Relaxed structures: GaAl2P3

One point defect at a time was put into GaAl2P3: P vacancy (next to 3 Al and 1 Ga); P vacancy (next to 4 Al); Ga vacancy. The perfect cell has 36 atoms. Its lattice was held, and the atoms relaxed.

A neutral P vacancy (next to 3 Al and 1 Ga) in GaAl2P3 (P63mc), 36-atom cell, spin-polarized, relaxed in r2SCAN (VASP):
{"group": "P31m", "cell": {"a": 6.679, "c": 19.042}, "sites": [["Al", "1a", 0, 0, 0.1669], ["Al", "1a", 0, 0, 0.499], ["Al", "2b", "1/3", "2/3", 0.1657], ["Al", "2b", "1/3", "2/3", 0.5031], ["Al", "3c", 0, 0.6685, 0.9983], ["Al", "3c", 0, 0.6877, 0.6695], ["Ga", "1a", 0, 0, 0.8227], ["Ga", "2b", "1/3", "2/3", 0.833], ["Ga", "3c", 0, 0.6652, 0.3335], ["P", "1a", 0, 0, 0.0418], ["P", "1a", 0, 0, 0.3746], ["P", "2b", "1/3", "2/3", 0.0403], ["P", "2b", "1/3", "2/3", 0.3773], ["P", "2b", "1/3", "2/3", 0.7085], ["P", "3c", 0, 0.6656, 0.2085], ["P", "3c", 0, 0.6695, 0.8728], ["P", "3c", 0, 0.6708, 0.5443]]}

A neutral P vacancy (next to 3 Al and 1 Ga) in GaAl2P3 (P63mc), 36-atom cell, spin-polarized, relaxed in PBEsol (VASP):
{"group": "P31m", "cell": {"a": 6.671, "c": 19.006}, "sites": [["Al", "1a", 0, 0, 0.1675], ["Al", "1a", 0, 0, 0.499], ["Al", "2b", "1/3", "2/3", 0.165], ["Al", "2b", "1/3", "2/3", 0.505], ["Al", "3c", 0, 0.6701, 0.9969], ["Al", "3c", 0, 0.6924, 0.6719], ["Ga", "1a", 0, 0, 0.8177], ["Ga", "2b", "1/3", "2/3", 0.8322], ["Ga", "3c", 0, 0.6641, 0.3341], ["P", "1a", 0, 0, 0.042], ["P", "1a", 0, 0, 0.3742], ["P", "2b", "1/3", "2/3", 0.0389], ["P", "2b", "1/3", "2/3", 0.3784], ["P", "2b", "1/3", "2/3", 0.7082], ["P", "3c", 0, 0.6648, 0.2087], ["P", "3c", 0, 0.6722, 0.8707], ["P", "3c", 0, 0.6726, 0.5461]]}

A neutral P vacancy (next to 4 Al) in GaAl2P3 (P63mc), 36-atom cell, spin-polarized, relaxed in r2SCAN (VASP):
{"group": "P31m", "cell": {"a": 6.679, "c": 19.042}, "sites": [["Al", "1a", 0, 0, 0.0004], ["Al", "1a", 0, 0, 0.6493], ["Al", "2b", "1/3", "2/3", 0.6653], ["Al", "2b", "1/3", "2/3", 0.998], ["Al", "3c", 0, 0.3121, 0.5065], ["Al", "3c", 0, 0.3359, 0.1682], ["Ga", "1a", 0, 0, 0.3325], ["Ga", "2b", "1/3", "2/3", 0.339], ["Ga", "3c", 0, 0.3289, 0.8292], ["P", "1a", 0, 0, 0.2081], ["P", "1a", 0, 0, 0.8747], ["P", "2b", "1/3", "2/3", 0.2123], ["P", "2b", "1/3", "2/3", 0.5416], ["P", "2b", "1/3", "2/3", 0.8715], ["P", "3c", 0, 0.3254, 0.7031], ["P", "3c", 0, 0.3264, 0.3803], ["P", "3c", 0, 0.3352, 0.0419]]}

A neutral P vacancy (next to 4 Al) in GaAl2P3 (P63mc), 36-atom cell, spin-polarized, relaxed in PBEsol (VASP):
{"group": "P31m", "cell": {"a": 6.671, "c": 19.006}, "sites": [["Al", "1a", 0, 0, 0.0008], ["Al", "1a", 0, 0, 0.6459], ["Al", "2b", "1/3", "2/3", 0.6653], ["Al", "2b", "1/3", "2/3", 0.9972], ["Al", "3c", 0, 0.307, 0.5077], ["Al", "3c", 0, 0.3368, 0.1685], ["Ga", "1a", 0, 0, 0.3323], ["Ga", "2b", "1/3", "2/3", 0.3403], ["Ga", "3c", 0, 0.3279, 0.8285], ["P", "1a", 0, 0, 0.2081], ["P", "1a", 0, 0, 0.8747], ["P", "2b", "1/3", "2/3", 0.2136], ["P", "2b", "1/3", "2/3", 0.5412], ["P", "2b", "1/3", "2/3", 0.8703], ["P", "3c", 0, 0.3231, 0.7024], ["P", "3c", 0, 0.3252, 0.3811], ["P", "3c", 0, 0.336, 0.0419]]}

A neutral Ga vacancy in GaAl2P3 (P63mc), 36-atom cell, spin-polarized, relaxed in PBEsol (VASP) (doubtful):
{"group": "P31m", "cell": {"a": 6.671, "c": 19.006}, "sites": [["Al", "1a", 0, 0, 0.1668], ["Al", "1a", 0, 0, 0.5006], ["Al", "2b", "1/3", "2/3", 0.1641], ["Al", "2b", "1/3", "2/3", 0.5031], ["Al", "3c", 0, 0.671, 0.9949], ["Al", "3c", 0, 0.674, 0.6714], ["Ga", "2b", "1/3", "2/3", 0.834], ["Ga", "3c", 0, 0.6653, 0.3332], ["P", "1a", 0, 0, 0.0419], ["P", "1a", 0, 0, 0.3747], ["P", "1a", 0, 0, 0.7199], ["P", "2b", "1/3", "2/3", 0.0377], ["P", "2b", "1/3", "2/3", 0.3765], ["P", "2b", "1/3", "2/3", 0.7093], ["P", "3c", 0, 0.6649, 0.2079], ["P", "3c", 0, 0.6693, 0.5446], ["P", "3c", 0, 0.6912, 0.8693]]}
